Relaxed structures: La3RhAl3Ge2

One point defect at a time was put into La3RhAl3Ge2: Ge-on-Al antisite; Ge vacancy; La vacancy. The perfect cell has 27 atoms. Its lattice was held, and the atoms relaxed.

La3RhAl3Ge2 (P31m), relaxed in r2SCAN+SOC:
{"group": "P31m", "cell": {"a": 7.298, "c": 4.403}, "sites": [["Al", "3c", 0, 0.7814, 0.5], ["Ge", "2b", "1/3", "2/3", 0.5], ["La", "3c", 0, 0.4095, 0], ["Rh", "1a", 0, 0, 0.0001]]}

A neutral Ge-on-Al antisite in La3RhAl3Ge2 (P31m), 27-atom cell, relaxed in r2SCAN:
27
Lattice="3.6483 -6.3191 4.4043 3.6483 6.3191 4.4043 -7.2967 0 4.4043" pbc="T T T"
Al -0.827 -1.418 2.22
Al 1.642 0.007 2.22
Al -0.767 1.329 2.211
La 1.493 -2.586 4.382
La -3.001 0.033 4.385
Rh 0.002 -0.003 4.4
La 1.472 2.615 4.385
Ge 0.001 -4.245 6.569
Ge 3.676 -2.124 6.569
Al -0.838 -1.314 6.6
Al 1.557 0.068 6.6
Al -0.822 1.424 6.562
Ge -3.645 2.129 6.603
Ge -0.021 4.221 6.603
Ge -3.619 -1.871 6.651
Ge 3.43 2.199 6.651
La -2.201 -3.743 8.721
Rh 0.053 -0.091 8.743
La 4.342 0.034 8.721
La 1.498 -2.595 8.76
La -2.946 0.093 8.908
La 1.392 2.598 8.908
La -2.144 3.713 8.882
Rh -3.575 6.192 8.891
Al -0.781 -1.477 10.997
Al 1.669 -0.062 10.997
Ge -0.689 1.194 11.041

A neutral Ge-on-Al antisite in La3RhAl3Ge2 (P31m), 27-atom cell, relaxed in PBEsol:
27
Lattice="3.5972 -6.2305 4.3669 3.5972 6.2305 4.3669 -7.1944 0 4.3669" pbc="T T T"
Rh 0.037 -0.064 0.047
Al -0.816 -1.403 2.192
Al 1.623 0.006 2.192
Al -0.789 1.366 2.199
La 1.476 -2.556 4.352
La -2.955 0.016 4.353
Rh 0.002 -0.004 4.361
La 1.463 2.567 4.353
Ge 0.003 -4.165 6.533
Ge 3.606 -2.085 6.533
Al -0.812 -1.358 6.546
Al 1.582 0.025 6.546
Al -0.809 1.401 6.514
Ge -3.599 2.081 6.545
Ge -0.003 4.157 6.545
Ge -3.585 -1.938 6.573
Ge 3.471 2.135 6.573
La -2.155 -3.683 8.683
La 1.477 -2.558 8.712
Rh 0.025 -0.043 8.698
La 4.267 0.025 8.683
La -2.924 0.055 8.797
La 1.414 2.56 8.797
La -2.114 3.662 8.772
Al -0.789 -1.445 10.912
Al 1.646 -0.04 10.912
Ge -0.742 1.285 10.935

A neutral Ge-on-Al antisite in La3RhAl3Ge2 (P31m), 27-atom cell, relaxed in r2SCAN+SOC:
27
Lattice="3.6488 -6.3199 4.4027 3.6488 6.3199 4.4027 -7.2976 0 4.4027" pbc="T T T"
Al -0.826 -1.418 2.219
Al 1.641 0.007 2.219
Al -0.768 1.33 2.21
La 1.494 -2.587 4.38
La -3.001 0.033 4.384
Rh 0.002 -0.003 4.399
La 1.472 2.615 4.384
Ge 0.002 -4.246 6.567
Ge 3.676 -2.124 6.567
Ge -3.62 -1.873 6.648
Al -0.838 -1.314 6.598
Al 1.557 0.068 6.598
Al -0.822 1.425 6.561
Ge -3.645 2.129 6.6
Ge 3.432 2.198 6.648
Ge -0.021 4.221 6.6
La -2.2 -3.743 8.719
Rh 0.051 -0.089 8.741
La 4.342 0.034 8.719
La 1.498 -2.595 8.757
La -2.947 0.091 8.904
La 1.394 2.598 8.904
La -2.144 3.713 8.878
Rh -3.577 6.196 8.887
Al -0.781 -1.477 10.994
Al 1.669 -0.062 10.994
Ge -0.69 1.195 11.036

A neutral Ge vacancy in La3RhAl3Ge2 (P31m), 27-atom cell, relaxed in r2SCAN:
{"group": "R3", "cell": {"a": 12.638, "c": 13.213}, "sites": [["Al", "9b", 0.0633, 0.5891, 0.4989], ["Al", "9b", 0.0669, 0.8102, 0.5028], ["Al", "9b", 0.0738, 0.8173, 0.1656], ["Ge", "3a", 0, 0, 0.1616], ["Ge", "3a", 0, 0, 0.5078], ["Ge", "9b", 0.0013, 0.3242, 0.1658], ["La", "9b", 0.193, 0.0597, 0.991], ["La", "9b", 0.1941, 0.0592, 0.335], ["La", "9b", 0.1956, 0.4686, 0.3394], ["Rh", "9b", 0.0026, 0.6615, 0.0006]]}

A neutral Ge vacancy in La3RhAl3Ge2 (P31m), 27-atom cell, relaxed in PBEsol:
{"group": "R3", "cell": {"a": 12.461, "c": 13.101}, "sites": [["Al", "9b", 0.0649, 0.5886, 0.499], ["Al", "9b", 0.0707, 0.8149, 0.5027], ["Al", "9b", 0.0751, 0.8185, 0.1655], ["Ge", "3a", 0, 0, 0.1623], ["Ge", "3a", 0, 0, 0.5064], ["Ge", "9b", 0.0023, 0.3269, 0.1661], ["La", "9b", 0.1924, 0.0588, 0.9919], ["La", "9b", 0.1941, 0.0593, 0.3346], ["La", "9b", 0.1964, 0.4697, 0.3391], ["Rh", "9b", 0.0019, 0.6626, 0.0005]]}

A neutral Ge vacancy in La3RhAl3Ge2 (P31m), 27-atom cell, relaxed in r2SCAN+SOC:
{"group": "R3", "cell": {"a": 12.64, "c": 13.208}, "sites": [["Al", "9b", 0.0633, 0.589, 0.4989], ["Al", "9b", 0.0668, 0.8101, 0.5028], ["Al", "9b", 0.0738, 0.8174, 0.1656], ["Ge", "3a", 0, 0, 0.1615], ["Ge", "3a", 0, 0, 0.5078], ["Ge", "9b", 0.0011, 0.324, 0.1657], ["La", "9b", 0.193, 0.0598, 0.9909], ["La", "9b", 0.1941, 0.0591, 0.3351], ["La", "9b", 0.1956, 0.4686, 0.3394], ["Rh", "9b", 0.0027, 0.6616, 0.0006]]}

A neutral La vacancy in La3RhAl3Ge2 (P31m), 27-atom cell, relaxed in r2SCAN:
26
Lattice="3.6483 -6.3191 4.4043 3.6483 6.3191 4.4043 -7.2967 0 4.4043" pbc="T T T"
Al -0.75 -1.437 2.118
Al 1.62 -0.069 2.118
Al -0.77 1.333 2.23
Rh 3.6 -6.235 4.412
La 1.497 -2.592 4.416
La -3.053 -0.078 4.393
Rh 0.003 -0.005 4.391
La 1.594 2.606 4.393
Ge -0.023 -4.218 6.606
Ge -3.666 -2.091 6.634
Ge 3.665 -2.089 6.606
Al -0.811 -1.356 6.62
Al 1.579 0.025 6.62
Al -0.824 1.428 6.569
Ge -3.608 2.102 6.585
Ge 3.644 2.13 6.634
Ge -0.017 4.176 6.585
La -2.152 -3.711 8.816
La 1.507 -2.61 8.794
Rh 0.02 -0.034 8.818
La 4.29 0.009 8.816
La -2.965 0.095 8.814
La 1.4 2.615 8.814
Al -0.805 1.393 11.022
Al -0.756 -1.394 11.072
Al 1.585 -0.042 11.072

A neutral La vacancy in La3RhAl3Ge2 (P31m), 27-atom cell, relaxed in PBEsol:
26
Lattice="3.5972 -6.2305 4.3669 3.5972 6.2305 4.3669 -7.1944 0 4.3669" pbc="T T T"
Al -0.762 -1.425 2.114
Al 1.615 -0.052 2.114
Al -0.787 1.362 2.211
Rh 3.552 -6.153 4.38
La 1.477 -2.558 4.381
La -3.002 -0.067 4.366
Rh 0.001 -0.002 4.352
La 1.559 2.566 4.366
Ge -0.019 -4.159 6.549
Ge 3.611 -2.063 6.549
Al -0.819 1.418 6.52
Ge -3.561 2.085 6.545
Ge -0.025 4.127 6.545
Ge -3.628 -2.076 6.557
Al -0.811 -1.372 6.558
Al 1.594 0.016 6.558
Ge 3.612 2.104 6.557
La -2.124 -3.664 8.738
La 1.485 -2.571 8.718
Rh 0.021 -0.036 8.74
La 4.235 0.007 8.738
La -2.926 0.075 8.731
La 1.398 2.571 8.731
Al -0.808 1.399 10.918
Al -0.761 -1.402 10.976
Al 1.594 -0.042 10.976

A neutral La vacancy in La3RhAl3Ge2 (P31m), 27-atom cell, relaxed in r2SCAN+SOC:
26
Lattice="3.6488 -6.3199 4.4027 3.6488 6.3199 4.4027 -7.2976 0 4.4027" pbc="T T T"
Al -0.75 -1.437 2.117
Al 1.62 -0.069 2.117
Al -0.77 1.334 2.229
Rh 3.601 -6.237 4.41
La 1.496 -2.592 4.414
La -3.054 -0.077 4.392
Rh 0.003 -0.005 4.39
La 1.594 2.606 4.392
Ge -0.024 -4.219 6.603
Ge -3.667 -2.091 6.631
Ge 3.665 -2.089 6.603
Al -0.812 -1.356 6.618
Al 1.58 0.025 6.618
Al -0.824 1.428 6.567
Ge -3.608 2.102 6.582
Ge 3.644 2.13 6.631
Ge -0.016 4.176 6.582
La -2.153 -3.711 8.812
La 1.507 -2.611 8.791
Rh 0.02 -0.035 8.815
La 4.29 0.009 8.812
La -2.966 0.095 8.811
La 1.401 2.616 8.811
Al -0.805 1.394 11.018
Al -0.756 -1.394 11.068
Al 1.585 -0.042 11.068
